Computed properties of TiCoNiAl2 (Pc)

TiCoNiAl2 was modelled from TiCo2Al2 (R3m; itself made from Al by substitution) by making a 2 + 2 superlattice of Co and Ni (11-20) planes.

How was it computed?
The geometry is from PBEsol (VASP, 450 eV cutoff) under symmetry constraints. Single-point runs followed with r2SCAN (VASP).

Computing times, on virtual CPUs of a shared Intel Xeon server
Method | k-points | One run
PBEsol (VASP) | 7×6×4 | 7.3 min on 16 CPUs
r2SCAN (VASP) | 7×6×4 | 30 min on 16 CPUs
One run is the wall time to compute the 20-atom cell from scratch, at fixed geometry with those k-points, plus any analysis of its bands, orbitals and charges, which differs between methods.

The density of states is a broadened average over interpolated bands, and can be 20% or more from the value at the Fermi level itself. The spins were started parallel, and another order may lie lower.

Where are the atoms?
The crystal is monoclinic (Pc). Its primitive cell in extended XYZ format, in Å:
20
Lattice="-0.7402 4.6905 0 0 0 5.4919 10.1682 0.0122 0" pbc="T T T"
Al 3.526 3.766 5.465
Al 3.467 3.758 2.767
Al 3.896 1.421 1.4
Al 3.837 1.412 4.098
Al 7.492 2.806 5.481
Al 7.501 2.774 2.745
Al 7.862 0.46 1.384
Al 7.871 0.429 4.12
Ti 0.132 0.042 0.012
Ti 0.201 0.012 2.748
Ti -0.238 2.387 1.361
Ti -0.169 2.357 4.116
Ni 1.891 1.895 0.026
Ni 1.52 4.24 1.347
Ni 5.864 0.952 5.475
Ni 5.493 3.297 1.39
Co 1.776 1.902 2.715
Co 1.406 4.247 4.15
Co 5.864 0.905 2.794
Co 5.493 3.25 4.071

What does the calculation predict?
Formation energy (eV/atom): PBEsol gives −0.231
Spin moment per atom (μB): PBEsol gives 0.08, r2SCAN gives 0.22
Volume per atom (Å³): PBEsol gives 13.10
Density of states within 0.4 eV of E_F (states/eV per atom): PBEsol gives 0.91, r2SCAN gives 0.76

It has no band gap in PBEsol, and the states at the Fermi level are mainly Co d and Ti d. The force field EAM disagrees on the volume per atom, giving 14.68 Å³. The machine-learned potential MACE-MPA-0 has no result, as its cell changes shape by over a third as it relaxes.